Relaxed structures: InGa4PSb4

One point defect at a time was put into InGa4PSb4: In-on-Sb antisite (site 2 of 4); P-on-Sb antisite (site 3 of 4); Ga interstitial. The perfect cell has 30 atoms. Its lattice was held, and the atoms relaxed.

InGa4PSb4 (R3m), relaxed in r2SCAN:
{"group": "R3m", "cell": {"a": 4.306, "c": 52.938}, "sites": [["Ga", "3a", 0, 0, 0.1992], ["Ga", "3a", 0, 0, 0.3983], ["Ga", "3a", 0, 0, 0.5996], ["Ga", "3a", 0, 0, 0.7988], ["In", "3a", 0, 0, 0.0047], ["P", "3a", 0, 0, 0.0529], ["Sb", "3a", 0, 0, 0.2493], ["Sb", "3a", 0, 0, 0.4486], ["Sb", "3a", 0, 0, 0.6494], ["Sb", "3a", 0, 0, 0.8489]]}

A neutral In-on-Sb antisite (site 2 of 4) in InGa4PSb4 (R3m), 30-atom cell, relaxed in r2SCAN:
30
Lattice="-6.4583 -3.7287 0 6.4583 -3.7287 0 2.1528 1.2429 17.646" pbc="T T T"
In -2.152 -3.695 0.278
In 2.183 -3.745 0.278
In -0.028 -0.016 0.269
P -2.152 -3.723 2.822
P 2.158 -3.731 2.822
P -0.005 -0.003 2.812
Ga 0 -4.975 3.454
Ga -2.15 -1.241 3.467
Ga 2.15 -1.242 3.454
Sb 0 -4.981 6.109
Sb -2.144 -1.238 6.118
Sb 2.144 -1.238 6.109
Ga -4.296 -2.48 6.995
Ga 0.001 -2.5 6.995
Ga 4.294 -2.478 6.995
Sb -4.309 -2.488 9.639
Sb 0 -2.484 9.64
Sb 4.307 -2.487 9.64
Ga -2.154 -3.729 10.549
Ga 2.152 -3.73 10.549
Ga -0.001 -0.001 10.537
In 0.001 0.001 13.13
Sb -2.154 -3.728 13.211
Sb 2.153 -3.73 13.211
Ga -0.001 -5.015 14.079
Ga -2.114 -1.22 14.078
Ga 2.114 -1.222 14.079
Sb -0.001 -4.941 16.713
Sb -2.174 -1.255 16.712
Sb 2.179 -1.259 16.713

A neutral In-on-Sb antisite (site 2 of 4) in InGa4PSb4 (R3m), 30-atom cell, relaxed in PBEsol (doubtful: it relaxed to a cell whose proportions differ from the given one's by over 8%):
30
Lattice="-6.4309 -3.7129 0 6.4309 -3.7129 0 2.1436 1.2376 17.5785" pbc="T T T"
In -2.142 -3.672 0.291
In 2.18 -3.731 0.291
In -0.033 -0.019 0.281
P -2.143 -3.707 2.823
P 2.149 -3.716 2.823
P -0.005 -0.003 2.811
Ga 0 -4.954 3.428
Ga -2.141 -1.236 3.444
Ga 2.14 -1.236 3.428
Sb 0 -4.961 6.078
Sb -2.134 -1.232 6.09
Sb 2.135 -1.233 6.078
Ga -4.278 -2.47 6.965
Ga 0.002 -2.489 6.965
Ga 4.276 -2.467 6.965
Sb -4.294 -2.479 9.601
Sb 0 -2.471 9.601
Sb 4.29 -2.477 9.601
Ga -2.145 -3.713 10.51
Ga 2.143 -3.714 10.51
Ga -0.002 -0.001 10.504
In 0 0 13.086
Sb -2.145 -3.713 13.161
Sb 2.143 -3.714 13.161
Ga -0.001 -4.998 14.019
Ga -2.102 -1.214 14.019
Ga 2.102 -1.215 14.019
Sb 0 -4.913 16.646
Sb -2.17 -1.253 16.646
Sb 2.176 -1.257 16.646

A neutral P-on-Sb antisite (site 3 of 4) in InGa4PSb4 (R3m), 30-atom cell, relaxed in r2SCAN:
30
Lattice="-6.4583 -3.7287 0 6.4583 -3.7287 0 2.1528 1.2429 17.646" pbc="T T T"
In -2.158 -3.732 0.231
In 2.158 -3.732 0.261
In 6.458 -3.722 0.261
P -2.162 -3.734 2.804
P 2.162 -3.734 2.823
P 6.458 -3.718 2.823
Ga -0.002 -4.944 3.481
Ga -2.13 -1.259 3.481
Ga 2.133 -1.254 3.481
Sb -0.001 -4.938 6.163
Sb -2.125 -1.261 6.163
Sb 2.125 -1.259 6.163
Ga 2.152 -6.214 7.003
Ga 4.306 -2.487 7.003
Ga 0 -2.486 7.215
Sb 2.153 -6.213 9.647
Sb 4.306 -2.487 9.647
P 0 -2.486 9.652
Ga -1.995 -3.638 10.464
Ga 1.994 -3.636 10.466
Ga 0.001 -0.184 10.466
Sb -2.133 -3.717 13.142
Sb 2.131 -3.714 13.143
Sb 0.002 -0.026 13.143
Ga 0 -4.982 14.057
Ga 4.297 -4.967 14.057
Ga 2.161 -1.238 14.069
Sb 0 -4.984 16.71
Sb 4.295 -4.966 16.71
Sb 2.163 -1.237 16.726

A neutral P-on-Sb antisite (site 3 of 4) in InGa4PSb4 (R3m), 30-atom cell, relaxed in PBEsol (doubtful: it relaxed to a cell whose proportions differ from the given one's by over 8%):
30
Lattice="-6.4309 -3.7129 0 6.4309 -3.7129 0 2.1436 1.2376 17.5785" pbc="T T T"
In -2.15 -3.717 0.241
In 2.15 -3.717 0.277
In 6.43 -3.705 0.277
P -2.154 -3.719 2.799
P 2.154 -3.719 2.824
P 6.431 -3.7 2.824
Ga -0.003 -4.924 3.46
Ga -2.122 -1.254 3.46
Ga 2.126 -1.248 3.46
Sb -0.001 -4.915 6.135
Sb -2.113 -1.257 6.135
Sb 2.115 -1.254 6.136
Ga 2.143 -6.187 6.974
Ga 4.288 -2.477 6.974
Ga 0 -2.475 7.189
Sb 2.143 -6.187 9.612
P 0 -2.475 9.614
Sb 4.288 -2.476 9.612
Ga -1.985 -3.621 10.416
Ga 1.984 -3.619 10.418
Ga 0.001 -0.185 10.418
Sb -2.123 -3.701 13.086
Sb 2.121 -3.697 13.087
Sb 0.002 -0.027 13.087
Ga 0 -4.962 14.001
Ga 4.277 -4.945 14.001
Ga 2.154 -1.232 14.016
Sb -0.001 -4.965 16.646
Sb 4.274 -4.944 16.646
Sb 2.156 -1.231 16.665

A neutral Ga interstitial in InGa4PSb4 (R3m), 30-atom cell, relaxed in r2SCAN:
31
Lattice="-6.4583 -3.7287 0 6.4583 -3.7287 0 2.1528 1.2429 17.646" pbc="T T T"
In 2.152 -3.729 0.341
In 0 0 0.341
In -2.152 -3.728 0.487
P 2.153 -3.728 2.862
P 0.001 0 2.862
P -2.151 -3.728 2.975
Ga 0.022 -4.985 3.441
Ga 4.305 -4.946 3.441
Ga 2.139 -1.251 3.441
Sb 0.005 -4.979 6.101
Sb 4.302 -4.964 6.101
Sb 2.151 -1.244 6.101
Ga -0.003 -2.488 6.946
Ga -4.302 -2.488 6.972
Ga 4.305 -2.482 6.972
Sb -4.304 -2.487 9.624
Sb -0.002 -2.487 9.589
Sb 4.305 -2.484 9.624
Ga -2.143 -3.723 10.476
Ga 2.143 -3.723 10.47
Ga 0 -0.011 10.47
Sb -2.118 -3.708 13.129
Sb 2.116 -3.708 13.125
Sb -0.001 -0.042 13.125
Ga 0 -5.054 14.054
Ga 4.235 -4.93 14.054
Ga 2.222 -1.203 14.054
Ga -0.002 -2.487 15.203
Sb 0 -4.986 16.757
Sb 4.293 -4.965 16.757
Sb 2.165 -1.236 16.756

A neutral Ga interstitial in InGa4PSb4 (R3m), 30-atom cell, relaxed in PBEsol (doubtful: it relaxed to a cell whose proportions differ from the given one's by over 8%):
31
Lattice="-6.4309 -3.7129 0 6.4309 -3.7129 0 2.1436 1.2376 17.5785" pbc="T T T"
In 2.143 -3.712 0.343
In 0.001 -0.001 0.343
In -2.143 -3.712 0.494
P 2.143 -3.712 2.857
P 0.001 -0.001 2.857
P -2.141 -3.711 2.98
Ga 0.022 -4.965 3.419
Ga 4.286 -4.924 3.419
Ga 2.13 -1.245 3.419
Sb 0.005 -4.96 6.072
Sb 4.282 -4.941 6.072
Sb 2.143 -1.238 6.072
Ga -4.284 -2.478 6.946
Ga -0.004 -2.478 6.91
Ga 4.287 -2.471 6.946
Sb -0.003 -2.477 9.542
Sb -4.286 -2.477 9.589
Sb 4.286 -2.473 9.589
Ga -2.132 -3.706 10.436
Ga 2.13 -3.706 10.429
Ga -0.001 -0.015 10.429
Sb -2.088 -3.681 13.081
Sb 2.086 -3.681 13.075
Sb -0.001 -0.066 13.075
Ga 0 -5.057 14.008
Ga 4.195 -4.897 14.008
Ga 2.233 -1.186 14.007
Ga -0.002 -2.476 15.13
Sb 0.001 -4.96 16.695
Sb 4.279 -4.945 16.695
Sb 2.152 -1.233 16.694
